Trigonal ZnTiN2 from first principles

This crystal was built from ZnHfN2 (P3m1) by replacing Hf by Ti.

Structure relaxed by r2SCAN in the program VASP. Also run on that structure: the hybrid HSE06 (Quantum ESPRESSO). Relaxed separately: PBEsol (Quantum ESPRESSO).

Computing times, on virtual CPUs of a shared Intel Xeon server
Method | k-points | One run
r2SCAN (VASP) | 11×11×6 | not given
PBEsol (Quantum ESPRESSO) | 11×11×6 | 1.8 min on 1 CPU
GLLB-SC (GPAW) | 11×11×6 | not given
HLE17 (VASP) | 11×11×6 | not given
HSE06 (Quantum ESPRESSO) | 6×6×3 | 7.5 min on 16 CPUs
B1WC (VASP) | 5×5×3 | not given
RPA@r2SCAN (VASP) | n/a | not given
One run is the wall time to compute the 4-atom cell from scratch, at fixed geometry with those k-points, plus any analysis of its bands, orbitals and charges, which differs between methods. Semilocal runs correct the energies, forces and stresses of B1WC (VASP) for a coarse k-mesh, and a single run's time leaves them out. The RPA's time for a cell covers about twenty starts of its program, on the primitive cell and several k-meshes, which count as one run.

A machine-learned potential finds that this structure, once disturbed, distorts and gains at least 5 meV per atom. A static permittivity above about 25 can be sensitive to the pseudopotential for Ti. Programs then differ by 10 to 40%, and two that agree can share an error.

The crystal is trigonal, P3m1 (No. 156), with a = 3.070 Å, c = 5.211 Å. Its sites are N 1a (0, 0, 0.628), 1c (2/3, 1/3, 0.204); Zn 1a (0, 0, 0.998); Ti 1b (1/3, 2/3, 0.450). Ti has 6 N at 2.00 to 2.19 Å; Zn has 4 N at 1.93 to 2.07 Å.

At 0 K, PBEsol finds no imaginary vibration at the zone centre, though the machine-learned potential PET-OMAD-S finds it unstable against strain. The RPA's numerical error is about 5 meV per atom in a crystal with a clear gap and 15 in one without, or at times three times that, so it doesn't resolve smaller differences. In RPA@r2SCAN (VASP), at the r2SCAN geometry, this crystal's formation energy from the elements is −0.889 eV/atom.

Property | r2SCAN | HSE06 | PBEsol
Band gap (eV) | 1.35 | 2.11 | 1.03
Formation energy (eV/atom) | −1.059 | n/a | −0.951
Volume per atom (Å³) | 10.63 | n/a | 10.43
Mean static permittivity | n/a | n/a | 135.8
Bulk modulus (GPa) | n/a | n/a | 215
Harmonic-mean electron mass (m_e) | 1.688 | n/a | 1.473

In r2SCAN the gap is indirect; the valence edge is mainly N p; the conduction edge is mainly Ti d. HLE17 in the program VASP disagrees on the harmonic-mean electron mass, giving 2.312 m_e.